Relaxed structures: SiO2

One point defect at a time was put into SiO2: O vacancy; Si vacancy; Si interstitial. The perfect cell has 24 atoms. Its lattice was held, and the atoms relaxed.

A neutral Si interstitial in SiO2 (P41212), 24-atom cell, relaxed in r2SCAN (VASP):
25
Lattice="-4.9904 4.9904 0 -4.9904 -4.9904 0 4.9904 0 6.9322" pbc="T T T"
O -4.005 -1.921 0.245
Si -3.088 1.414 0.517
O -3.955 -4.45 1.027
O -3.307 2.926 1.02
Si -3.982 -1.175 1.69
O -3.336 0.317 1.674
Si -3.96 4.157 1.84
O -5.446 -1.17 2.388
O -0.453 -1.164 2.353
O -2.913 -2.058 2.503
O -2.991 4.449 3.101
Si -1.616 -1.67 3.365
Si -1.628 3.681 3.506
O -2.055 2.14 3.733
O -1.164 -3.025 4.079
O -1.983 -0.496 4.417
Si -1.477 1.011 4.788
Si 0.8 1.477 4.796
O -1.196 4.397 4.891
Si -0.91 -4.038 5.294
O -4.32 1.075 5.487
O -1.989 1.42 6.309
O 0.759 1.02 6.384
O 3.338 1.307 6.698
Si -3.524 1.558 6.789

A neutral Si interstitial in SiO2 (P41212), 24-atom cell, relaxed in PBEsol (VASP):
25
Lattice="-5.0462 5.0462 0 -5.0462 -5.0462 0 5.0462 0 7.0362" pbc="T T T"
O -4.003 -2 0.33
Si -3.149 1.397 0.525
O -3.928 -4.56 1.022
O -3.401 2.901 1.051
O -3.334 0.277 1.684
Si -4.03 -1.201 1.752
Si -4.037 4.16 1.848
O -0.519 -1.146 2.324
O -5.535 -1.114 2.374
O -3.032 -2.052 2.708
O -3.082 4.407 3.142
Si -1.64 -1.618 3.419
Si -1.639 3.755 3.525
O -1.951 2.187 3.776
O -1.115 -2.941 4.157
O -1.975 -0.428 4.469
Si -1.415 1.065 4.864
Si 0.942 1.242 4.867
O -1.229 4.527 4.892
Si -0.977 -4.018 5.353
O -4.429 1.106 5.605
O -2.024 1.459 6.359
O 0.719 1.019 6.511
O 3.333 1.339 6.788
Si -3.561 1.541 6.884
